Relaxed structures: Bi2InSbTe6

Sheets with different numbers of (001) layers were taken from layered Bi2InSbTe6, stacked as in the bulk. Indices refer to the conventional cell of the ordered crystal (Pm). Each sheet stands free in vacuum, and its atoms and in-plane lattice relaxed.

Bi2InSbTe6 (Pm), relaxed in PBE+D3(BJ) (VASP):
{"group": "Pm", "cell": {"a": 7.474, "b": 4.337, "c": 10.236, "beta": 103.47}, "sites": [["Bi", "1a", 0.3968, 0, 0.1934], ["Bi", "1b", 0.1013, 0.5, 0.8039], ["In", "1a", 0.598, 0, 0.7949], ["Sb", "1b", 0.8993, 0.5, 0.2033], ["Te", "1a", 0.2178, 0, 0.6317], ["Te", "1a", 0.7929, 0, 0.3737], ["Te", "1a", 0.9883, 0, 0.0021], ["Te", "1b", 0.2836, 0.5, 0.369], ["Te", "1b", 0.5128, 0.5, 0.9906], ["Te", "1b", 0.7092, 0.5, 0.6375]]}

A sheet of Bi2InSbTe6 (Pm), 1 layer, relaxed in PBE+D3(BJ) (VASP):
10
Lattice="4.2929 0 0 0 7.4373 0 0 0 20.3855" pbc="T T F"
Te 2.146 1.218 6.498
Te 0 5.006 6.495
Sb 2.146 6.21 8.199
Bi 0 2.475 8.264
Te 0 7.347 10.201
Te 2.146 3.837 10.292
Bi 2.146 1.232 12.212
In 0 4.931 12.279
Te 2.146 6.132 13.831
Te 0 2.517 13.928

A sheet of Bi2InSbTe6 (Pm), 2 layers, relaxed in PBE+D3(BJ) (VASP):
20
Lattice="4.3097 0 0 0 7.4572 0 0 0 30.3388" pbc="T T F"
Te 2.155 1.196 6.483
Te 0 5 6.475
Bi 0 2.465 8.233
Sb 2.155 6.198 8.176
Te 0 7.343 10.17
Te 2.155 3.824 10.267
Bi 2.155 1.208 12.159
In 0 4.937 12.241
Te 2.155 6.145 13.816
Te 0 2.496 13.873
Te 2.155 3.642 16.505
Te 0 7.424 16.467
Sb 2.155 1.174 18.175
Bi 0 4.895 18.277
Te 0 2.317 20.172
Te 2.155 6.261 20.285
Bi 2.155 3.634 22.181
In 0 7.333 22.27
Te 2.155 1.093 23.802
Te 0 4.908 23.902
